Relaxed structures: BaIrIn2

Biaxial strain was applied to BaIrIn2 in the (001) plane. Positive strain is tensile. The atoms and the rest of the lattice relaxed, so that the only stress is the imposed one.

BaIrIn2 (Cmcm), relaxed in r2SCAN (VASP):
{"group": "Cmcm", "cell": {"a": 4.49, "b": 11.643, "c": 8.054}, "sites": [["Ba", "4c", 0, 0.0515, 0.75], ["In", "8f", 0, 0.3331, 0.5556], ["Ir", "4c", 0, 0.2177, 0.25]]}

BaIrIn2 (Cmcm), relaxed in PBEsol (Quantum ESPRESSO):
{"group": "Cmcm", "cell": {"a": 4.409, "b": 11.32, "c": 8.045}, "sites": [["Ba", "4c", 0, 0.055, 0.75], ["In", "8f", 0, 0.338, 0.5545], ["Ir", "4c", 0, 0.2181, 0.25]]}

BaIrIn2 (Cmcm), -1% biaxial strain in the (001) plane, relaxed in r2SCAN (VASP):
{"group": "Cmcm", "cell": {"a": 4.444, "b": 11.522, "c": 8.143}, "sites": [["Ba", "4c", 0, 0.0526, 0.75], ["In", "8f", 0, 0.3345, 0.5551], ["Ir", "4c", 0, 0.2183, 0.25]]}

BaIrIn2 (Cmcm), -1% biaxial strain in the (001) plane, relaxed in PBEsol (Quantum ESPRESSO):
{"group": "Cmcm", "cell": {"a": 4.365, "b": 11.207, "c": 8.136}, "sites": [["Ba", "4c", 0, 0.0559, 0.75], ["In", "8f", 0, 0.3393, 0.5539], ["Ir", "4c", 0, 0.2184, 0.25]]}

BaIrIn2 (Cmcm), -0.5% biaxial strain in the (001) plane, relaxed in r2SCAN (VASP):
{"group": "Cmcm", "cell": {"a": 4.466, "b": 11.58, "c": 8.099}, "sites": [["Ba", "4c", 0, 0.0522, 0.75], ["In", "8f", 0, 0.3338, 0.5554], ["Ir", "4c", 0, 0.2181, 0.25]]}

BaIrIn2 (Cmcm), -0.5% biaxial strain in the (001) plane, relaxed in PBEsol (Quantum ESPRESSO):
{"group": "Cmcm", "cell": {"a": 4.387, "b": 11.263, "c": 8.091}, "sites": [["Ba", "4c", 0, 0.0554, 0.75], ["In", "8f", 0, 0.3386, 0.5542], ["Ir", "4c", 0, 0.2182, 0.25]]}

BaIrIn2 (Cmcm), +0.5% biaxial strain in the (001) plane, relaxed in r2SCAN (VASP):
{"group": "Cmcm", "cell": {"a": 4.511, "b": 11.696, "c": 8.015}, "sites": [["Ba", "4c", 0, 0.0513, 0.75], ["In", "8f", 0, 0.3325, 0.5558], ["Ir", "4c", 0, 0.2173, 0.25]]}

BaIrIn2 (Cmcm), +0.5% biaxial strain in the (001) plane, relaxed in PBEsol (Quantum ESPRESSO):
{"group": "Cmcm", "cell": {"a": 4.431, "b": 11.376, "c": 8.0}, "sites": [["Ba", "4c", 0, 0.0546, 0.75], ["In", "8f", 0, 0.3373, 0.5547], ["Ir", "4c", 0, 0.2177, 0.25]]}

BaIrIn2 (Cmcm), +1% biaxial strain in the (001) plane, relaxed in r2SCAN (VASP):
{"group": "Cmcm", "cell": {"a": 4.534, "b": 11.755, "c": 7.976}, "sites": [["Ba", "4c", 0, 0.051, 0.75], ["In", "8f", 0, 0.332, 0.556], ["Ir", "4c", 0, 0.2169, 0.25]]}

BaIrIn2 (Cmcm), +1% biaxial strain in the (001) plane, relaxed in PBEsol (Quantum ESPRESSO):
{"group": "Cmcm", "cell": {"a": 4.453, "b": 11.433, "c": 7.957}, "sites": [["Ba", "4c", 0, 0.0542, 0.75], ["In", "8f", 0, 0.3366, 0.5549], ["Ir", "4c", 0, 0.2175, 0.25]]}

BaIrIn2 (Cmcm), +1% biaxial strain in the (001) plane, other dimensions held, relaxed in r2SCAN (VASP):
{"group": "Cmcm", "cell": {"a": 4.534, "b": 11.755, "c": 8.056}, "sites": [["Ba", "4c", 0, 0.0507, 0.75], ["In", "8f", 0, 0.3311, 0.5563], ["Ir", "4c", 0, 0.2178, 0.25]]}

BaIrIn2 (Cmcm), +1% biaxial strain in the (001) plane, other dimensions held, relaxed in PBEsol (Quantum ESPRESSO):
{"group": "Cmcm", "cell": {"a": 4.453, "b": 11.433, "c": 8.045}, "sites": [["Ba", "4c", 0, 0.054, 0.75], ["In", "8f", 0, 0.336, 0.5551], ["Ir", "4c", 0, 0.2181, 0.25]]}
